Relaxed structures: MoAl12

In MoAl12, one Mo atom in 4 was replaced by V, Nb or W. All runs used one cell of 52 atoms, in which the atoms and the lattice relaxed.

MoAl12 (Im-3), relaxed in r2SCAN+SOC:
{"group": "Im-3", "cell": {"a": 7.535}, "sites": [["Al", "24g", 0, 0.1865, 0.3073], ["Mo", "2a", 0, 0, 0]]}

MoAl12 (Im-3), relaxed in HSE12s:
{"group": "Im-3", "cell": {"a": 7.539}, "sites": [["Al", "24g", 0, 0.1854, 0.3078], ["Mo", "2a", 0, 0, 0]]}

MoAl12 (Im-3), relaxed in HSE06:
{"group": "Im-3", "cell": {"a": 7.547}, "sites": [["Al", "24g", 0, 0.1854, 0.308], ["Mo", "2a", 0, 0, 0]]}

V substituting for Mo in MoAl12 (Im-3), 1 in 4, relaxed in r2SCAN:
{"group": "Fm-3", "cell": {"a": 15.06}, "sites": [["Al", "48h", 0, 0.0924, 0.1517], ["Al", "48h", 0, 0.093, 0.3461], ["Al", "96i", 0.0962, 0.25, 0.3433], ["Mo", "4b", 0, 0, 0.5], ["Mo", "8c", 0.25, 0.25, 0.25], ["V", "4a", 0, 0, 0]]}

V substituting for Mo in MoAl12 (Im-3), 1 in 4, relaxed in PBEsol:
{"group": "Fm-3", "cell": {"a": 15.057}, "sites": [["Al", "48h", 0, 0.0918, 0.1524], ["Al", "48h", 0, 0.0924, 0.3454], ["Al", "96i", 0.0956, 0.25, 0.3427], ["Mo", "4b", 0, 0, 0.5], ["Mo", "8c", 0.25, 0.25, 0.25], ["V", "4a", 0, 0, 0]]}

V substituting for Mo in MoAl12 (Im-3), 1 in 4, relaxed in r2SCAN+SOC:
{"group": "Fm-3", "cell": {"a": 15.06}, "sites": [["Al", "48h", 0, 0.0924, 0.1517], ["Al", "48h", 0, 0.0931, 0.3461], ["Al", "96i", 0.0962, 0.25, 0.3433], ["Mo", "4b", 0, 0, 0.5], ["Mo", "8c", 0.25, 0.25, 0.25], ["V", "4a", 0, 0, 0]]}

V substituting for Mo in MoAl12 (Im-3), 1 in 4, relaxed in HSE12s:
{"group": "Fm-3", "cell": {"a": 15.07}, "sites": [["Al", "48h", 0, 0.0918, 0.1518], ["Al", "48h", 0, 0.0924, 0.3459], ["Al", "96i", 0.096, 0.25, 0.1572], ["Mo", "4b", 0, 0, 0.5], ["Mo", "8c", 0.25, 0.25, 0.25], ["V", "4a", 0, 0, 0]]}

V substituting for Mo in MoAl12 (Im-3), 1 in 4, relaxed in HSE06:
{"group": "Fm-3", "cell": {"a": 15.084}, "sites": [["Al", "48h", 0, 0.0918, 0.1519], ["Al", "48h", 0, 0.0924, 0.3457], ["Al", "96i", 0.0959, 0.25, 0.3427], ["Mo", "4b", 0, 0, 0.5], ["Mo", "8c", 0.25, 0.25, 0.25], ["V", "4a", 0, 0, 0]]}

Nb substituting for Mo in MoAl12 (Im-3), 1 in 4, relaxed in r2SCAN:
{"group": "Fm-3", "cell": {"a": 15.11}, "sites": [["Al", "48h", 0, 0.0927, 0.3462], ["Al", "48h", 0, 0.0939, 0.1549], ["Al", "96i", 0.0968, 0.2496, 0.3431], ["Mo", "4b", 0, 0, 0.5], ["Mo", "8c", 0.25, 0.25, 0.25], ["Nb", "4a", 0, 0, 0]]}

Nb substituting for Mo in MoAl12 (Im-3), 1 in 4, relaxed in PBEsol:
{"group": "Fm-3", "cell": {"a": 15.104}, "sites": [["Al", "48h", 0, 0.0921, 0.3456], ["Al", "48h", 0, 0.0931, 0.1555], ["Al", "96i", 0.0961, 0.2496, 0.3424], ["Mo", "4b", 0, 0, 0.5], ["Mo", "8c", 0.25, 0.25, 0.25], ["Nb", "4a", 0, 0, 0]]}

Nb substituting for Mo in MoAl12 (Im-3), 1 in 4, relaxed in r2SCAN+SOC:
{"group": "Fm-3", "cell": {"a": 15.11}, "sites": [["Al", "48h", 0, 0.0928, 0.3462], ["Al", "48h", 0, 0.0939, 0.1549], ["Al", "96i", 0.0968, 0.2496, 0.3431], ["Mo", "4b", 0, 0, 0.5], ["Mo", "8c", 0.25, 0.25, 0.25], ["Nb", "4a", 0, 0, 0]]}

Nb substituting for Mo in MoAl12 (Im-3), 1 in 4, relaxed in HSE12s:
{"group": "Fm-3", "cell": {"a": 15.121}, "sites": [["Al", "48h", 0, 0.0921, 0.3459], ["Al", "48h", 0, 0.0931, 0.1552], ["Al", "96i", 0.0965, 0.2496, 0.3425], ["Mo", "4b", 0, 0, 0.5], ["Mo", "8c", 0.25, 0.25, 0.25], ["Nb", "4a", 0, 0, 0]]}

Nb substituting for Mo in MoAl12 (Im-3), 1 in 4, relaxed in HSE06:
{"group": "Fm-3", "cell": {"a": 15.134}, "sites": [["Al", "48h", 0, 0.0921, 0.3458], ["Al", "48h", 0, 0.0931, 0.1553], ["Al", "96i", 0.0964, 0.2496, 0.3425], ["Mo", "4b", 0, 0, 0.5], ["Mo", "8c", 0.25, 0.25, 0.25], ["Nb", "4a", 0, 0, 0]]}

W substituting for Mo in MoAl12 (Im-3), 1 in 4, relaxed in r2SCAN:
{"group": "Fm-3", "cell": {"a": 15.072}, "sites": [["Al", "48h", 0, 0.0933, 0.3464], ["Al", "48h", 0, 0.0935, 0.1536], ["Al", "96i", 0.0964, 0.2499, 0.3433], ["Mo", "4b", 0, 0, 0.5], ["Mo", "8c", 0.25, 0.25, 0.25], ["W", "4a", 0, 0, 0]]}

W substituting for Mo in MoAl12 (Im-3), 1 in 4, relaxed in PBEsol:
{"group": "Fm-3", "cell": {"a": 15.069}, "sites": [["Al", "48h", 0, 0.0926, 0.3457], ["Al", "48h", 0, 0.0928, 0.1544], ["Al", "96i", 0.0957, 0.2499, 0.3426], ["Mo", "4b", 0, 0, 0.5], ["Mo", "8c", 0.25, 0.25, 0.25], ["W", "4a", 0, 0, 0]]}

W substituting for Mo in MoAl12 (Im-3), 1 in 4, relaxed in r2SCAN+SOC:
{"group": "Fm-3", "cell": {"a": 15.071}, "sites": [["Al", "48h", 0, 0.0932, 0.3464], ["Al", "48h", 0, 0.0935, 0.1536], ["Al", "96i", 0.0964, 0.2499, 0.3433], ["Mo", "4b", 0, 0, 0.5], ["Mo", "8c", 0.25, 0.25, 0.25], ["W", "4a", 0, 0, 0]]}

W substituting for Mo in MoAl12 (Im-3), 1 in 4, relaxed in HSE12s:
{"group": "Fm-3", "cell": {"a": 15.082}, "sites": [["Al", "48h", 0, 0.0927, 0.3461], ["Al", "48h", 0, 0.093, 0.154], ["Al", "96i", 0.0962, 0.2499, 0.3427], ["Mo", "4b", 0, 0, 0.5], ["Mo", "8c", 0.25, 0.25, 0.25], ["W", "4a", 0, 0, 0]]}

W substituting for Mo in MoAl12 (Im-3), 1 in 4, relaxed in HSE06:
{"group": "Fm-3", "cell": {"a": 15.097}, "sites": [["Al", "48h", 0, 0.0927, 0.346], ["Al", "48h", 0, 0.093, 0.1541], ["Al", "96i", 0.096, 0.2499, 0.3427], ["Mo", "4b", 0, 0, 0.5], ["Mo", "8c", 0.25, 0.25, 0.25], ["W", "4a", 0, 0, 0]]}
